Cs4Sn3PbBr12 (I4/m)

This crystal was derived from CsPbBr3 (P4/mbm) by replacing 75% of the Pb by Sn in an ordered pattern.

Structure relaxed by HSE06 in the program VASP. Relaxed separately: r2SCAN (VASP) and the machine-learned potential MACE-MPA-0.

Computing times, on virtual CPUs of a shared Intel Xeon server
Method | k-points | One run
HSE06 (VASP) | 2×2×2 | 8.2 min on 16 CPUs
r2SCAN (VASP) | 3×3×3 | 6 min on 8 CPUs
TPSS (VASP) | 3×3×3 | 9.4 min on 2 CPUs
mBEEF (VASP) | 3×3×3 | 6.2 min on 4 CPUs
DD-r2SCANH (VASP) | 2×2×2 | 5.9 min on 16 CPUs
MACE-MPA-0 | n/a | under 1 s on 1 CPU
One run is the wall time to compute the 20-atom cell from scratch, at fixed geometry with those k-points, plus any analysis of its bands, orbitals and charges, which differs between methods. One run of DD-r2SCANH (VASP) leaves out the run for its permittivity. Semilocal runs correct the energies, forces and stresses of HSE06 (VASP) for a coarse k-mesh, and a single run's time leaves them out.

Spin-orbit coupling is left out of the properties listed below, though the crystal holds Pb. The formation energy's elemental references include the Br2 molecule. The HSE06 k-mesh is coarse, which can put its gap about 0.05 eV off.

The crystal is tetragonal (I4/m). Its primitive cell in POSCAR format:
Cs4Sn3PbBr12
1.0
8.2197 0 5.939
0 8.2197 5.939
-8.2197 0 5.939
Br Cs Sn Pb
12 4 3 1
Direct
0.25 0 0.25
0.75 0 0.75
0.2475 0.5 0.7475
0.7525 0.5 0.2525
0.7499 0.7034 0.5467
0.2474 0.7017 0.0509
0.2501 0.2966 0.4533
0.7526 0.2983 0.9491
0.0467 0.2032 0.7501
0.5509 0.1965 0.2526
0.9533 0.7968 0.2499
0.4491 0.8035 0.7474
0 0.5 0
0.5 0.5 0.5
0.5 0 0
0 0 0.5
0 0 0
0.5 0 0.5
0 0.5 0.5
0.5 0.5 0

Band gap (eV): HSE06 gives 1.48, r2SCAN gives 1.13
Formation energy (eV/atom): HSE06 gives −1.379, r2SCAN gives −1.505, MACE-MPA-0 gives −1.409
Volume per atom (Å³): HSE06 gives 40.13, r2SCAN gives 39.59, MACE-MPA-0 gives 41.04
Bulk modulus (GPa): MACE-MPA-0 gives 17

In HSE06 the gap is direct in this ordered cell; the valence edge is mainly Br p and Sn s; the conduction edge is mainly Sn p. PBEsol in the program VASP disagrees on the band gap, giving 0.69 eV. The hybrid DD-r2SCANH in the program VASP disagrees on the band gap, giving 1.89 eV.

At 0 K, MACE-MPA-0 finds it unstable, with imaginary vibration at the zone centre (down to 46i cm⁻¹).